Trigonal AlBNSb from first principles

AlBNSb was derived from AlBNAs (R3m; itself made from BN by substitution) by replacing As by Sb.

We optimised the atoms and lattice with plane-wave PBEsol in Quantum ESPRESSO, keeping the symmetry. For comparison we relaxed it with the machine-learned potential PET-OMat-S.

Computing times, on virtual CPUs of a shared server
Method | k-points | One run
PBEsol (Quantum ESPRESSO) | 13×13×13 | 1.7 min on 1 CPU
r2SCAN+D3(BJ) (GPAW) | 13×13×13 | not given
HSE06 (VASP) | 7×7×7 | not given
PET-OMat-S | n/a | under 1 s on 1 CPU
One run is the wall time to compute the 4-atom cell from scratch, at fixed geometry with those k-points, plus any analysis of its bands, orbitals and charges, which differs between methods.

The density of states is a broadened average over interpolated bands, and can be 20% or more from the value at the Fermi level itself.

data_AlBNSb
_symmetry_space_group_name_H-M 'R3m'
_symmetry_Int_Tables_number 160
_cell_length_a 3.397
_cell_length_b 3.397
_cell_length_c 17.293
_cell_angle_alpha 90
_cell_angle_beta 90
_cell_angle_gamma 120
loop_
_atom_site_label
_atom_site_fract_x
_atom_site_fract_y
_atom_site_fract_z
B1 0 0 0.0251
N1 0 0 0.1158
Al1 0 0 0.4767
Sb1 0 0 0.6324

Property | Method and value
Formation energy (eV/atom) | PBEsol gives −0.231, PET-OMat-S gives −0.197
Volume per atom (Å³) | PBEsol gives 14.40, PET-OMat-S gives 14.89
Bulk modulus (GPa) | PET-OMat-S gives 105
Density of states at E_F (states/eV per atom) | PBEsol gives 0.15
Highest phonon at Γ (cm⁻¹) | PBEsol gives 806, PET-OMat-S gives 804

It has no band gap in PBEsol.

At 0 K, PBEsol finds no imaginary vibration at the zone centre.